Computed properties of HfZrMo4O16 (Pm)

This crystal was built from ZrMo2O8 (Pmn21) by replacing 50% of the Zr by Hf in an ordered pattern.

Method
Structure relaxed by r2SCAN in the program VASP. Also run on that structure: the hybrid HSE06 (Quantum ESPRESSO).

Computing times, on virtual CPUs of a shared Intel Xeon server
Method | k-points | One run
r2SCAN (VASP) | 4×3×2 | not given
r2SCAN (GPAW) | 4×3×2 | 44 min on 8 CPUs
TM (VASP) | 4×3×2 | not given
HSE06 (Quantum ESPRESSO) | 2×2×1 | not given
DD-r2SCANH (VASP) | 2×2×1 | not given
One run is the wall time to compute the 22-atom cell from scratch, at fixed geometry with those k-points, plus any analysis of its bands, orbitals and charges, which differs between methods. One run of DD-r2SCANH (VASP) leaves out the run for its permittivity.

The HSE06 k-mesh misses a band edge, which was reached by a step of 0.14 eV along the r2SCAN bands.

Structure
The crystal is monoclinic (Pm). Its primitive cell in fractional coordinates:
a, b, c = 5.891, 7.314, 9.17 Å; α, β, γ = 90.04°, 90°, 90°
O 0 0.1288 0.2105
O 0.5 0.8759 0.7124
O 0 0.2788 0.4996
O 0.5 0.7231 0.9995
O 0 0.3449 0.7968
O 0.5 0.6501 0.2949
O 0 0.7213 0.797
O 0.5 0.2747 0.2901
O 0.2434 0.9465 0.447
O 0.2552 0.0559 0.949
O 0.7566 0.9465 0.447
O 0.7448 0.0559 0.949
O 0.2436 0.4188 0.0701
O 0.2554 0.5803 0.5747
O 0.7564 0.4188 0.0701
O 0.7446 0.5803 0.5747
Hf 0 0.238 0.0009
Zr 0.5 0.7607 0.5002
Mo 0 0.0801 0.4008
Mo 0.5 0.9231 0.9026
Mo 0 0.5433 0.6783
Mo 0.5 0.4543 0.1731

Stability
At 0 K, the machine-learned potential SevenNet-0+D3(BJ) finds no imaginary vibration in a supercell of 44 atoms.

Properties
Method | Band gap (eV) | Formation energy (eV/atom) | Volume per atom (Å³) | Harmonic-mean electron mass (m_e)
r2SCAN | 3.63 | −2.596 | 17.96 | 0.927
HSE06 | 4.59 | n/a | n/a | n/a

In r2SCAN the gap is indirect; the valence edge is mainly O p. The hybrid DD-r2SCANH in the program VASP disagrees on the band gap, giving 5.89 eV. mBJ in the program VASP has no result, as it failed a test of convergence.